Relaxed structures: K6IrCrF12

Hydrostatic pressure was applied to K6IrCrF12. The atoms and the lattice relaxed at each pressure.

K6IrCrF12 (R-3m), at 2 GPa, spin-polarized, relaxed in PBE (VASP):
{"group": "R-3m", "cell": {"a": 6.232, "c": 30.484}, "sites": [["Cr", "3a", 0, 0, 0], ["F", "18h", 0.0285, 0.5142, 0.1283], ["F", "18h", 0.0433, 0.5217, 0.6304], ["Ir", "3b", 0, 0, 0.5], ["K", "6c", 0, 0, 0.1254], ["K", "6c", 0, 0, 0.2528], ["K", "6c", 0, 0, 0.3761]]}

K6IrCrF12 (R-3m), at 4 GPa, spin-polarized, relaxed in PBE (VASP):
{"group": "R-3m", "cell": {"a": 6.157, "c": 30.076}, "sites": [["Cr", "3a", 0, 0, 0], ["F", "18h", 0.0259, 0.5129, 0.128], ["F", "18h", 0.0416, 0.5208, 0.6301], ["Ir", "3b", 0, 0, 0.5], ["K", "6c", 0, 0, 0.1255], ["K", "6c", 0, 0, 0.2529], ["K", "6c", 0, 0, 0.3761]]}

K6IrCrF12 (R-3m), at 8 GPa, spin-polarized, relaxed in PBE (VASP):
{"group": "R-3m", "cell": {"a": 6.043, "c": 29.409}, "sites": [["Cr", "3a", 0, 0, 0], ["F", "18h", 0.0215, 0.5108, 0.1278], ["F", "18h", 0.0395, 0.5198, 0.6296], ["Ir", "3b", 0, 0, 0.5], ["K", "6c", 0, 0, 0.1256], ["K", "6c", 0, 0, 0.2532], ["K", "6c", 0, 0, 0.3762]]}
